Relaxed structures: Zn8S7Se

In Zn8S7Se, every Zn atom was replaced by Mg, Cd or Hg. Each began in the structure of Zn8S7Se, and the atoms and the lattice relaxed within its symmetry.

Zn8S7Se (P3m1), relaxed in LDA (GPAW):
{"group": "P3m1", "cell": {"a": 3.76, "c": 24.614}, "sites": [["S", "1a", 0, 0, 0.0938], ["S", "1b", "1/3", "2/3", 0.3413], ["S", "1b", "1/3", "2/3", 0.7227], ["S", "1b", "1/3", "2/3", 0.9702], ["S", "1c", "2/3", "1/3", 0.2173], ["S", "1c", "2/3", "1/3", 0.4649], ["S", "1c", "2/3", "1/3", 0.8467], ["Se", "1a", 0, 0, 0.5928], ["Zn", "1a", 0, 0, 0.0007], ["Zn", "1a", 0, 0, 0.4952], ["Zn", "1b", "1/3", "2/3", 0.248], ["Zn", "1b", "1/3", "2/3", 0.6302], ["Zn", "1b", "1/3", "2/3", 0.8772], ["Zn", "1c", "2/3", "1/3", 0.1242], ["Zn", "1c", "2/3", "1/3", 0.3718], ["Zn", "1c", "2/3", "1/3", 0.7534]]}

Mg8S7Se (P3m1), relaxed in LDA (GPAW):
{"group": "P3m1", "cell": {"a": 3.983, "c": 25.908}, "sites": [["Mg", "1a", 0, 0, 0.0005], ["Mg", "1a", 0, 0, 0.4947], ["Mg", "1b", "1/3", "2/3", 0.2481], ["Mg", "1b", "1/3", "2/3", 0.63], ["Mg", "1b", "1/3", "2/3", 0.8767], ["Mg", "1c", "2/3", "1/3", 0.1243], ["Mg", "1c", "2/3", "1/3", 0.371], ["Mg", "1c", "2/3", "1/3", 0.7537], ["S", "1a", 0, 0, 0.0941], ["S", "1b", "1/3", "2/3", 0.3414], ["S", "1b", "1/3", "2/3", 0.7235], ["S", "1b", "1/3", "2/3", 0.9703], ["S", "1c", "2/3", "1/3", 0.2178], ["S", "1c", "2/3", "1/3", 0.4646], ["S", "1c", "2/3", "1/3", 0.847], ["Se", "1a", 0, 0, 0.5928]]}

Cd8S7Se (P3m1), relaxed in LDA (GPAW):
{"group": "P3m1", "cell": {"a": 4.086, "c": 26.695}, "sites": [["Cd", "1a", 0, 0, 0.0006], ["Cd", "1a", 0, 0, 0.4954], ["Cd", "1b", "1/3", "2/3", 0.2481], ["Cd", "1b", "1/3", "2/3", 0.6299], ["Cd", "1b", "1/3", "2/3", 0.8769], ["Cd", "1c", "2/3", "1/3", 0.1243], ["Cd", "1c", "2/3", "1/3", 0.3717], ["Cd", "1c", "2/3", "1/3", 0.7533], ["S", "1a", 0, 0, 0.0939], ["S", "1b", "1/3", "2/3", 0.3414], ["S", "1b", "1/3", "2/3", 0.7229], ["S", "1b", "1/3", "2/3", 0.9702], ["S", "1c", "2/3", "1/3", 0.2176], ["S", "1c", "2/3", "1/3", 0.465], ["S", "1c", "2/3", "1/3", 0.8466], ["Se", "1a", 0, 0, 0.5925]]}

Hg8S7Se (P3m1), relaxed in LDA (GPAW):
{"group": "P3m1", "cell": {"a": 4.139, "c": 27.069}, "sites": [["Hg", "1a", 0, 0, 0.0007], ["Hg", "1a", 0, 0, 0.4951], ["Hg", "1b", "1/3", "2/3", 0.2478], ["Hg", "1b", "1/3", "2/3", 0.6302], ["Hg", "1b", "1/3", "2/3", 0.8771], ["Hg", "1c", "2/3", "1/3", 0.1243], ["Hg", "1c", "2/3", "1/3", 0.3715], ["Hg", "1c", "2/3", "1/3", 0.7534], ["S", "1a", 0, 0, 0.094], ["S", "1b", "1/3", "2/3", 0.3414], ["S", "1b", "1/3", "2/3", 0.7227], ["S", "1b", "1/3", "2/3", 0.9703], ["S", "1c", "2/3", "1/3", 0.2177], ["S", "1c", "2/3", "1/3", 0.465], ["S", "1c", "2/3", "1/3", 0.8467], ["Se", "1a", 0, 0, 0.5923]]}
